Relaxed structures: Zr2Pd9Al

In Zr2Pd9Al, one Zr atom in 4 was replaced by Sc, Hf or Ta. All runs used one cell of 24 atoms, in which the atoms and the lattice relaxed.

Zr2Pd9Al (P4/mmm), relaxed in HSE06:
{"group": "P4/mmm", "cell": {"a": 3.963, "c": 11.803}, "sites": [["Al", "1a", 0, 0, 0], ["Pd", "1c", 0.5, 0.5, 0], ["Pd", "2e", 0, 0.5, 0.5], ["Pd", "2h", 0.5, 0.5, 0.3308], ["Pd", "4i", 0, 0.5, 0.1614], ["Zr", "2g", 0, 0, 0.3261]]}

Zr2Pd9Al (P4/mmm), relaxed in HSE03:
{"group": "P4/mmm", "cell": {"a": 3.966, "c": 11.811}, "sites": [["Al", "1a", 0, 0, 0], ["Pd", "1c", 0.5, 0.5, 0], ["Pd", "2e", 0, 0.5, 0.5], ["Pd", "2h", 0.5, 0.5, 0.3308], ["Pd", "4i", 0, 0.5, 0.1614], ["Zr", "2g", 0, 0, 0.3262]]}

Sc substituting for Zr in Zr2Pd9Al (P4/mmm), 1 in 4, relaxed in r2SCAN:
{"group": "I4mm", "cell": {"a": 5.614, "c": 23.539}, "sites": [["Al", "2a", 0, 0, 0.4982], ["Al", "2a", 0, 0, 0.9995], ["Pd", "4b", 0, 0.5, 0.0002], ["Pd", "4b", 0, 0.5, 0.1652], ["Pd", "4b", 0, 0.5, 0.3348], ["Pd", "8c", 0.2498, 0.2498, 0.5802], ["Pd", "8c", 0.2498, 0.2498, 0.2499], ["Pd", "8c", 0.2499, 0.2499, 0.4201], ["Sc", "2a", 0, 0, 0.8367], ["Zr", "2a", 0, 0, 0.164], ["Zr", "2a", 0, 0, 0.3371], ["Zr", "2a", 0, 0, 0.6636]]}

Sc substituting for Zr in Zr2Pd9Al (P4/mmm), 1 in 4, relaxed in PBEsol:
{"group": "I4mm", "cell": {"a": 5.572, "c": 23.4}, "sites": [["Al", "2a", 0, 0, 0.4985], ["Al", "2a", 0, 0, 0.9995], ["Pd", "4b", 0, 0.5, 0.0001], ["Pd", "4b", 0, 0.5, 0.1652], ["Pd", "4b", 0, 0.5, 0.3348], ["Pd", "8c", 0.2498, 0.2498, 0.5804], ["Pd", "8c", 0.2498, 0.2498, 0.4198], ["Pd", "8c", 0.2499, 0.2499, 0.2499], ["Sc", "2a", 0, 0, 0.8364], ["Zr", "2a", 0, 0, 0.1645], ["Zr", "2a", 0, 0, 0.3366], ["Zr", "2a", 0, 0, 0.664]]}

Sc substituting for Zr in Zr2Pd9Al (P4/mmm), 1 in 4, relaxed in HSE06:
{"group": "I4mm", "cell": {"a": 5.609, "c": 23.541}, "sites": [["Al", "2a", 0, 0, 0.4979], ["Al", "2a", 0, 0, 0.9993], ["Pd", "4b", 0, 0.5, 0.0003], ["Pd", "4b", 0, 0.5, 0.1653], ["Pd", "4b", 0, 0.5, 0.3345], ["Pd", "8c", 0.2495, 0.2495, 0.2497], ["Pd", "8c", 0.2496, 0.2496, 0.4198], ["Pd", "8c", 0.2497, 0.2497, 0.5807], ["Sc", "2a", 0, 0, 0.8368], ["Zr", "2a", 0, 0, 0.1638], ["Zr", "2a", 0, 0, 0.3373], ["Zr", "2a", 0, 0, 0.6636]]}

Sc substituting for Zr in Zr2Pd9Al (P4/mmm), 1 in 4, relaxed in HSE03:
{"group": "I4mm", "cell": {"a": 5.613, "c": 23.558}, "sites": [["Al", "2a", 0, 0, 0.498], ["Al", "2a", 0, 0, 0.9993], ["Pd", "4b", 0, 0.5, 0.0003], ["Pd", "4b", 0, 0.5, 0.1653], ["Pd", "4b", 0, 0.5, 0.3346], ["Pd", "8c", 0.2495, 0.2495, 0.2497], ["Pd", "8c", 0.2496, 0.2496, 0.4198], ["Pd", "8c", 0.2497, 0.2497, 0.5807], ["Sc", "2a", 0, 0, 0.8368], ["Zr", "2a", 0, 0, 0.1638], ["Zr", "2a", 0, 0, 0.3373], ["Zr", "2a", 0, 0, 0.6636]]}

Hf substituting for Zr in Zr2Pd9Al (P4/mmm), 1 in 4, relaxed in r2SCAN:
{"group": "I4mm", "cell": {"a": 5.609, "c": 23.599}, "sites": [["Al", "2a", 0, 0, 0.0003], ["Al", "2a", 0, 0, 0.4993], ["Hf", "2a", 0, 0, 0.8366], ["Pd", "4b", 0, 0.5, 0.1654], ["Pd", "4b", 0, 0.5, 0.3348], ["Pd", "4b", 0, 0.5, 0.4999], ["Pd", "8c", 0.2493, 0.2493, 0.9195], ["Pd", "8c", 0.2495, 0.2495, 0.7503], ["Pd", "8c", 0.2498, 0.2498, 0.5803], ["Zr", "2a", 0, 0, 0.1633], ["Zr", "2a", 0, 0, 0.337], ["Zr", "2a", 0, 0, 0.6632]]}

Hf substituting for Zr in Zr2Pd9Al (P4/mmm), 1 in 4, relaxed in PBEsol:
{"group": "I4mm", "cell": {"a": 5.569, "c": 23.468}, "sites": [["Al", "2a", 0, 0, 0.0002], ["Al", "2a", 0, 0, 0.4995], ["Hf", "2a", 0, 0, 0.8364], ["Pd", "4b", 0, 0.5, 0.1654], ["Pd", "4b", 0, 0.5, 0.3347], ["Pd", "4b", 0, 0.5, 0.4999], ["Pd", "8c", 0.2495, 0.2495, 0.9193], ["Pd", "8c", 0.2497, 0.2497, 0.7502], ["Pd", "8c", 0.2499, 0.2499, 0.5805], ["Zr", "2a", 0, 0, 0.1636], ["Zr", "2a", 0, 0, 0.3367], ["Zr", "2a", 0, 0, 0.6635]]}

Hf substituting for Zr in Zr2Pd9Al (P4/mmm), 1 in 4, relaxed in HSE06:
{"group": "I4mm", "cell": {"a": 5.603, "c": 23.596}, "sites": [["Al", "2a", 0, 0, 0.0003], ["Al", "2a", 0, 0, 0.4993], ["Hf", "2a", 0, 0, 0.8366], ["Pd", "4b", 0, 0.5, 0.1655], ["Pd", "4b", 0, 0.5, 0.3346], ["Pd", "4b", 0, 0.5, 0.4999], ["Pd", "8c", 0.2496, 0.2496, 0.9191], ["Pd", "8c", 0.2498, 0.2498, 0.7502], ["Pd", "8c", 0.2498, 0.2498, 0.5807], ["Zr", "2a", 0, 0, 0.1632], ["Zr", "2a", 0, 0, 0.3372], ["Zr", "2a", 0, 0, 0.6631]]}

Hf substituting for Zr in Zr2Pd9Al (P4/mmm), 1 in 4, relaxed in HSE03:
{"group": "I4mm", "cell": {"a": 5.607, "c": 23.612}, "sites": [["Al", "2a", 0, 0, 0.0003], ["Al", "2a", 0, 0, 0.4994], ["Hf", "2a", 0, 0, 0.8366], ["Pd", "4b", 0, 0.5, 0.1655], ["Pd", "4b", 0, 0.5, 0.3346], ["Pd", "4b", 0, 0.5, 0.4999], ["Pd", "8c", 0.2496, 0.2496, 0.9192], ["Pd", "8c", 0.2497, 0.2497, 0.7502], ["Pd", "8c", 0.2498, 0.2498, 0.5807], ["Zr", "2a", 0, 0, 0.1632], ["Zr", "2a", 0, 0, 0.3371], ["Zr", "2a", 0, 0, 0.6631]]}

Ta substituting for Zr in Zr2Pd9Al (P4/mmm), 1 in 4, relaxed in r2SCAN:
{"group": "I4mm", "cell": {"a": 5.593, "c": 23.561}, "sites": [["Al", "2a", 0, 0, 0.001], ["Al", "2a", 0, 0, 0.5001], ["Pd", "4b", 0, 0.5, 0.1662], ["Pd", "4b", 0, 0.5, 0.3348], ["Pd", "4b", 0, 0.5, 0.4991], ["Pd", "8c", 0.2469, 0.2469, 0.9179], ["Pd", "8c", 0.2475, 0.2475, 0.7517], ["Pd", "8c", 0.25, 0.25, 0.0803], ["Ta", "2a", 0, 0, 0.8368], ["Zr", "2a", 0, 0, 0.1632], ["Zr", "2a", 0, 0, 0.3363], ["Zr", "2a", 0, 0, 0.663]]}

Ta substituting for Zr in Zr2Pd9Al (P4/mmm), 1 in 4, relaxed in PBEsol:
{"group": "I4mm", "cell": {"a": 5.554, "c": 23.431}, "sites": [["Al", "2a", 0, 0, 0.0008], ["Al", "2a", 0, 0, 0.5], ["Pd", "4b", 0, 0.5, 0.1662], ["Pd", "4b", 0, 0.5, 0.3347], ["Pd", "4b", 0, 0.5, 0.4992], ["Pd", "8c", 0.2472, 0.2472, 0.9178], ["Pd", "8c", 0.2477, 0.2477, 0.7515], ["Pd", "8c", 0.25, 0.25, 0.0806], ["Ta", "2a", 0, 0, 0.8365], ["Zr", "2a", 0, 0, 0.1634], ["Zr", "2a", 0, 0, 0.3361], ["Zr", "2a", 0, 0, 0.6632]]}

Ta substituting for Zr in Zr2Pd9Al (P4/mmm), 1 in 4, relaxed in HSE06:
{"group": "I4mm", "cell": {"a": 5.584, "c": 23.549}, "sites": [["Al", "2a", 0, 0, 0.001], ["Al", "2a", 0, 0, 0.5003], ["Pd", "4b", 0, 0.5, 0.1664], ["Pd", "4b", 0, 0.5, 0.3346], ["Pd", "4b", 0, 0.5, 0.4991], ["Pd", "8c", 0.2471, 0.2471, 0.9175], ["Pd", "8c", 0.2476, 0.2476, 0.7517], ["Pd", "8c", 0.2499, 0.2499, 0.0807], ["Ta", "2a", 0, 0, 0.837], ["Zr", "2a", 0, 0, 0.1631], ["Zr", "2a", 0, 0, 0.3362], ["Zr", "2a", 0, 0, 0.6629]]}

Ta substituting for Zr in Zr2Pd9Al (P4/mmm), 1 in 4, relaxed in HSE03:
{"group": "I4mm", "cell": {"a": 5.588, "c": 23.564}, "sites": [["Al", "2a", 0, 0, 0.001], ["Al", "2a", 0, 0, 0.5003], ["Pd", "4b", 0, 0.5, 0.1664], ["Pd", "4b", 0, 0.5, 0.3346], ["Pd", "4b", 0, 0.5, 0.4991], ["Pd", "8c", 0.2471, 0.2471, 0.9175], ["Pd", "8c", 0.2476, 0.2476, 0.7517], ["Pd", "8c", 0.2499, 0.2499, 0.0807], ["Ta", "2a", 0, 0, 0.837], ["Zr", "2a", 0, 0, 0.1631], ["Zr", "2a", 0, 0, 0.3362], ["Zr", "2a", 0, 0, 0.6629]]}
